Crystal record: Hf4GaGeSi2 (P-6m2)

Hf4GaGeSi2 was derived from Hf4GaGeC2 (P-6m2) by replacing C by Si.

The geometry is from r2SCAN (our DFT code, 500 eV cutoff) under symmetry constraints. Values from the hybrid HSE06 (our DFT code), PBEsol (our DFT code) and the machine-learned potential PET-MAD-S 1.6 follow a separate relaxation.

Computing times, on virtual CPUs of a shared AMD EPYC server
Method | k-points | One run
r2SCAN (our DFT code) | 13×13×3 | 75 s on 1 CPU
PBEsol (our DFT code) | 13×13×3 | 46 s on 1 CPU
rSCAN (VASP) | 13×13×3 | not given
OFR2 (VASP) | 13×13×3 | not given
HSE06 (our DFT code) | 11×11×3 | 62 s on 12 CPUs
PET-MAD-S 1.6 | n/a | under 1 s on 1 CPU
One run is the wall time to compute the 8-atom cell from scratch, at fixed geometry with those k-points, plus any analysis of its bands, orbitals and charges, which differs between methods.

HSE06 tends to make a metal's bands too wide and its moments too large, so a GGA is often nearer to measurement. The density of states is a broadened average over interpolated bands, and can be 20% or more from the value at the Fermi level itself.

The crystal is hexagonal (P-6m2). Its primitive cell in extended XYZ format, in Å:
8
Lattice="3.6927 0 0 -1.8463 3.1979 0 0 0 13.4296" pbc="T T T"
Si 1.846 1.066 3.401
Si 1.846 1.066 10.028
Ga 0 0 0
Ge 0 2.132 6.715
Hf 0 0 4.964
Hf 0 0 8.465
Hf 0 2.132 1.847
Hf 0 2.132 11.583

Property | r2SCAN | HSE06 | PBEsol | PET-MAD-S 1.6
Formation energy (eV/atom) | −0.497 | −0.500 | −0.485 | −0.498
Volume per atom (Å³) | 19.82 | 19.83 | 19.26 | 19.67
Bulk modulus (GPa) | 113 | n/a | 117 | 107
Density of states at E_F (states/eV per atom) | 0.42 | 0.35 | 0.39 | n/a
Shear modulus (GPa) | 41 | n/a | 47 | 44
Debye temperature from elasticity (K) | 254 | n/a | 273 | 265
Highest phonon at Γ (cm⁻¹) | n/a | n/a | 385 | 388

It has no band gap in r2SCAN, and the states at the Fermi level are mainly Hf d. It has none in HSE06 either.

At 0 K, PBEsol finds no imaginary vibration at the zone centre, though PET-MAD-S 1.6 finds it unstable, with imaginary vibration in a supercell of 32 atoms (down to 29i cm⁻¹).